Crystal record: PtCu2Al (R-3m)

PtCu2Al was built from AgCu2Al (R-3m; itself made from Cu3Al by substitution) by replacing Ag by Pt.

Method
VASP relaxed the cell in PBE, with PBE PAW potentials (Al, Cu, Pt), a 500 eV cutoff, Gaussian smearing of 0.1 eV. A copy was also relaxed with the machine-learned potential PET-OMat-S.

Computing times, on virtual CPUs of a shared server
Method | k-points | One run
PBE (VASP) | 11×11×11 | not given
r2SCAN (GPAW) | 11×11×11 | 16 min on 8 CPUs
PET-OMat-S | n/a | under 1 s on 1 CPU
One run is the wall time to compute the 8-atom cell from scratch, at fixed geometry with those k-points, plus any analysis of its bands, orbitals and charges, which differs between methods.

The density of states is a broadened average over interpolated bands, and can be 20% or more from the value at the Fermi level itself.

Properties
Property | Method and value
Formation energy (eV/atom) | PBE gives −0.452, PET-OMat-S gives −0.447
Volume per atom (Å³) | PBE gives 13.38, PET-OMat-S gives 13.30
Bulk modulus (GPa) | PET-OMat-S gives 162
Density of states at E_F (states/eV per atom) | PBE gives 0.29

It has no band gap in PBE, and the states at the Fermi level are mainly Cu d and Pt d.

Stability
At 0 K, PET-OMat-S finds no imaginary vibration in a supercell of 32 atoms.

Structure
The crystal is trigonal (R-3m). Its primitive cell in extended XYZ format, in Å:
8
Lattice="2.1094 3.6536 0 -2.1094 3.6536 0 0 -2.4357 6.9443" pbc="T T T"
Al 0 0 0
Al 0 2.436 3.472
Cu 0 0 5.009
Cu 0 4.871 4.415
Cu 0 4.871 1.935
Cu 0 0 2.529
Pt 0 2.436 6.074
Pt 0 2.436 0.871